Relaxed structures: GeTe

In GeTe, every Ge atom was replaced by Cd, Sn or Pb. Each began in the structure of GeTe, and the atoms and the lattice relaxed within its symmetry.

GeTe (R3m), relaxed in PBE (SIESTA):
{"group": "R3m", "cell": {"a": 4.268, "c": 11.097}, "sites": [["Ge", "3a", 0, 0, 0.006], ["Te", "3a", 0, 0, 0.473]]}

CdTe (started in Fm-3m), unstable to distortion according to a learned potential, relaxed in PBE (SIESTA):
{"group": "R-3m", "cell": {"a": 4.347, "c": 10.653}, "sites": [["Cd", "3b", 0, 0, 0.5], ["Te", "3a", 0, 0, 0]]}

SnTe (R3m), relaxed in PBEsol (VASP):
{"group": "R3m", "cell": {"a": 4.448, "c": 10.892}, "sites": [["Sn", "3a", 0, 0, 0.9902], ["Te", "3a", 0, 0, 0.4888]]}

SnTe (R3m), relaxed in r2SCAN (VASP):
{"group": "R3m", "cell": {"a": 4.491, "c": 11.19}, "sites": [["Sn", "3a", 0, 0, 0.9807], ["Te", "3a", 0, 0, 0.4983]]}

SnTe (R3m), relaxed in PBE (SIESTA):
{"group": "R3m", "cell": {"a": 4.551, "c": 11.278}, "sites": [["Sn", "3a", 0, 0, 0.9828], ["Te", "3a", 0, 0, 0.4962]]}

SnTe (R-3m), held on the lattice of GeTe, relaxed in PBEsol (VASP):
{"group": "R-3m", "cell": {"a": 4.163, "c": 10.468}, "sites": [["Sn", "3a", 0, 0, 0], ["Te", "3b", 0, 0, 0.5]]}

SnTe (R-3m), held on the lattice of GeTe, relaxed in LDA (GPAW):
{"group": "R-3m", "cell": {"a": 4.123, "c": 10.335}, "sites": [["Sn", "3a", 0, 0, 0], ["Te", "3b", 0, 0, 0.5]]}

SnTe (R-3m), held on the lattice of GeTe, relaxed in r2SCAN (VASP):
{"group": "R-3m", "cell": {"a": 4.19, "c": 11.008}, "sites": [["Sn", "3b", 0, 0, 0.5], ["Te", "3a", 0, 0, 0]]}

SnTe (R-3m), held on the lattice of GeTe, relaxed in PBE (SIESTA):
{"group": "R-3m", "cell": {"a": 4.267, "c": 11.034}, "sites": [["Sn", "3b", 0, 0, 0.5], ["Te", "3a", 0, 0, 0]]}
